Relaxed structures: RhPtGe

In RhPtGe, a fraction x of the Pt atoms was replaced by Ni. Every composition used one cell of 12 atoms with 4 of these sites, and the atoms and the lattice relaxed.

RhPtGe (F-43m), relaxed in PBEsol (our DFT code):
{"group": "F-43m", "cell": {"a": 5.731}, "sites": [["Ge", "4d", 0.25, 0.25, 0.75], ["Pt", "4b", 0, 0, 0.5], ["Rh", "4a", 0, 0, 0]]}

RhPtGe (F-43m), relaxed in vdW-DF2 (VASP):
{"group": "F-43m", "cell": {"a": 5.985}, "sites": [["Ge", "4d", 0.25, 0.25, 0.75], ["Pt", "4b", 0, 0, 0.5], ["Rh", "4a", 0, 0, 0]]}

RhPtGe (F-43m), relaxed in optB86b-vdW (VASP):
{"group": "F-43m", "cell": {"a": 5.787}, "sites": [["Ge", "4d", 0.25, 0.25, 0.75], ["Pt", "4b", 0, 0, 0.5], ["Rh", "4a", 0, 0, 0]]}

RhPtGe (F-43m), relaxed in HSE06 (our DFT code):
{"group": "F-43m", "cell": {"a": 5.734}, "sites": [["Ge", "4d", 0.25, 0.25, 0.75], ["Pt", "4b", 0, 0, 0.5], ["Rh", "4a", 0, 0, 0]]}

Rh4NiPt3Ge4 (P-43m), relaxed in PBEsol (our DFT code):
{"group": "P-43m", "cell": {"a": 5.688}, "sites": [["Ge", "4e", 0.2554, 0.2554, 0.7446], ["Ni", "1b", 0.5, 0.5, 0.5], ["Pt", "3d", 0, 0, 0.5], ["Rh", "1a", 0, 0, 0], ["Rh", "3c", 0, 0.5, 0.5]]}

Rh4NiPt3Ge4 (P-43m), relaxed in optB86b-vdW (VASP):
{"group": "P-43m", "cell": {"a": 5.744}, "sites": [["Ge", "4e", 0.2556, 0.2556, 0.7444], ["Ni", "1b", 0.5, 0.5, 0.5], ["Pt", "3d", 0, 0, 0.5], ["Rh", "1a", 0, 0, 0], ["Rh", "3c", 0, 0.5, 0.5]]}

Rh4NiPt3Ge4 (P-43m), relaxed in HSE06 (our DFT code):
{"group": "P-43m", "cell": {"a": 5.691}, "sites": [["Ge", "4e", 0.255, 0.255, 0.745], ["Ni", "1b", 0.5, 0.5, 0.5], ["Pt", "3d", 0, 0, 0.5], ["Rh", "1a", 0, 0, 0], ["Rh", "3c", 0, 0.5, 0.5]]}

Rh2NiPtGe2 (P-4m2), relaxed in r2SCAN (our DFT code):
{"group": "P-4m2", "cell": {"a": 4.006, "c": 5.665}, "sites": [["Ge", "2g", 0, 0.5, 0.2596], ["Ni", "1d", 0, 0, 0.5], ["Pt", "1b", 0.5, 0.5, 0], ["Rh", "1a", 0, 0, 0], ["Rh", "1c", 0.5, 0.5, 0.5]]}

Rh2NiPtGe2 (P-4m2), relaxed in PBEsol (our DFT code):
{"group": "P-4m2", "cell": {"a": 3.99, "c": 5.644}, "sites": [["Ge", "2g", 0, 0.5, 0.26], ["Ni", "1d", 0, 0, 0.5], ["Pt", "1b", 0.5, 0.5, 0], ["Rh", "1a", 0, 0, 0], ["Rh", "1c", 0.5, 0.5, 0.5]]}

Rh2NiPtGe2 (P-4m2), relaxed in vdW-DF2 (VASP):
{"group": "P-4m2", "cell": {"a": 4.165, "c": 5.889}, "sites": [["Ge", "2g", 0, 0.5, 0.2604], ["Ni", "1d", 0, 0, 0.5], ["Pt", "1b", 0.5, 0.5, 0], ["Rh", "1a", 0, 0, 0], ["Rh", "1c", 0.5, 0.5, 0.5]]}

Rh2NiPtGe2 (P-4m2), relaxed in optB86b-vdW (VASP):
{"group": "P-4m2", "cell": {"a": 4.03, "c": 5.7}, "sites": [["Ge", "2g", 0, 0.5, 0.2602], ["Ni", "1d", 0, 0, 0.5], ["Pt", "1b", 0.5, 0.5, 0], ["Rh", "1a", 0, 0, 0], ["Rh", "1c", 0.5, 0.5, 0.5]]}

Rh2NiPtGe2 (P-4m2), relaxed in HSE06 (our DFT code):
{"group": "P-4m2", "cell": {"a": 3.991, "c": 5.65}, "sites": [["Ge", "2g", 0, 0.5, 0.2596], ["Ni", "1d", 0, 0, 0.5], ["Pt", "1b", 0.5, 0.5, 0], ["Rh", "1a", 0, 0, 0], ["Rh", "1c", 0.5, 0.5, 0.5]]}

Rh4Ni3PtGe4 (P-43m), relaxed in PBEsol (our DFT code):
{"group": "P-43m", "cell": {"a": 5.594}, "sites": [["Ge", "4e", 0.2454, 0.2454, 0.7546], ["Ni", "3d", 0, 0, 0.5], ["Pt", "1b", 0.5, 0.5, 0.5], ["Rh", "1a", 0, 0, 0], ["Rh", "3c", 0, 0.5, 0.5]]}

Rh4Ni3PtGe4 (P-43m), relaxed in optB86b-vdW (VASP):
{"group": "P-43m", "cell": {"a": 5.65}, "sites": [["Ge", "4e", 0.2453, 0.2453, 0.7547], ["Ni", "3d", 0, 0, 0.5], ["Pt", "1b", 0.5, 0.5, 0.5], ["Rh", "1a", 0, 0, 0], ["Rh", "3c", 0, 0.5, 0.5]]}

Rh4Ni3PtGe4 (P-43m), relaxed in HSE06 (our DFT code):
{"group": "P-43m", "cell": {"a": 5.597}, "sites": [["Ge", "4e", 0.2457, 0.2457, 0.7543], ["Ni", "3d", 0, 0, 0.5], ["Pt", "1b", 0.5, 0.5, 0.5], ["Rh", "1a", 0, 0, 0], ["Rh", "3c", 0, 0.5, 0.5]]}

RhNiGe (F-43m), relaxed in r2SCAN (our DFT code):
{"group": "F-43m", "cell": {"a": 5.56}, "sites": [["Ge", "4d", 0.25, 0.25, 0.75], ["Ni", "4b", 0, 0, 0.5], ["Rh", "4a", 0, 0, 0]]}

RhNiGe (F-43m), relaxed in PBEsol (our DFT code):
{"group": "F-43m", "cell": {"a": 5.539}, "sites": [["Ge", "4d", 0.25, 0.25, 0.75], ["Ni", "4b", 0, 0, 0.5], ["Rh", "4a", 0, 0, 0]]}

RhNiGe (F-43m), relaxed in vdW-DF2 (VASP):
{"group": "F-43m", "cell": {"a": 5.776}, "sites": [["Ge", "4d", 0.25, 0.25, 0.75], ["Ni", "4b", 0, 0, 0.5], ["Rh", "4a", 0, 0, 0]]}

RhNiGe (F-43m), relaxed in optB86b-vdW (VASP):
{"group": "F-43m", "cell": {"a": 5.595}, "sites": [["Ge", "4d", 0.25, 0.25, 0.75], ["Ni", "4b", 0, 0, 0.5], ["Rh", "4a", 0, 0, 0]]}

RhNiGe (F-43m), relaxed in HSE06 (our DFT code):
{"group": "F-43m", "cell": {"a": 5.541}, "sites": [["Ge", "4d", 0.25, 0.25, 0.75], ["Ni", "4b", 0, 0, 0.5], ["Rh", "4a", 0, 0, 0]]}
